V2TaIr (P42/mmc)

V2TaIr was derived from Ti2TaIr (P42/mmc) by replacing Ti by V.

We optimised the atoms and lattice with plane-wave r2SCAN, keeping the symmetry. For comparison we relaxed it with the hybrid HSE06 and PBEsol.

Computing times, on virtual CPUs of a shared Intel Xeon server
Method | k-points | One run
r2SCAN | 7×7×7 | 55 s on 1 CPU
PBEsol | 7×7×7 | 42 s on 1 CPU
r2SCAN+rVV10+SOC | 7×7×7 | 75 s on 2 CPUs
HSE06 | 6×6×6 | 88 s on 4 CPUs
HSEsol | 6×6×6 | 84 s on 4 CPUs
PBEsol+DMFT (w2dynamics) | 8×8×8 | not given
One run is the wall time to compute the 8-atom cell from scratch, at fixed geometry with those k-points, plus any analysis of its bands, orbitals and charges, which differs between methods. DMFT's k-points and times are for primitive cells, which can have fewer atoms, and one run covers its bands and all the iterations of its loop.

The resistivity is only the part that phonons cause in a perfect, ordered crystal, by the Boltzmann equation with harmonic phonons and no thermal expansion. In tests, half of 74 compounds measured 1.1 to 2 times r2SCAN's value, or 1.2 to 2.1 times PBEsol's, in part from their defects. A quarter measured more, carbides often several times as much, and a few about a third less than was computed. Spin-orbit coupling is left out, and can matter with Ir or Ta: in tests with Ta, W, Re, Ir and Pt, leaving it out put the resistivity 4 to 36% low. The mean over directions is the inverse of the mean conductivity, and is near a polycrystal's value. HSE06 tends to make a metal's bands too wide and its moments too large, so a GGA is often nearer to measurement.

The crystal is tetragonal, P42/mmc (No. 131), with a = 4.857 Å, c = 5.014 Å. Its sites are V 4j (0.248, 0, 0); Ta 2f (1/2, 1/2, 1/4); Ir 2c (0, 1/2, 0).

Property | Method and value
Formation energy (eV/atom) | r2SCAN gives −0.470, HSE06 gives −0.534, PBEsol gives −0.412
Volume per atom (Å³) | r2SCAN gives 14.78, HSE06 gives 14.63, PBEsol gives 14.54
Resistivity from phonons at 300 K (mean over directions), in μΩ cm | r2SCAN gives 23.7, PBEsol gives 34.4
Bulk modulus (GPa) | PBEsol gives 254

It has no band gap in r2SCAN, and the states at the Fermi level are mainly V d. It has none in HSE06 or HSEsol either. Dynamical mean-field theory (PBEsol+DMFT in w2dynamics; U = 4.9 eV and J = 0.64 eV on V d) describes the paramagnet at 600 K. Such results depend on U and J. The paramagnet is a Fermi liquid. It has a mass enhancement of 1.2 and no large unscreened d moment.

At 0 K, r2SCAN finds no imaginary vibration in a supercell of 64 atoms.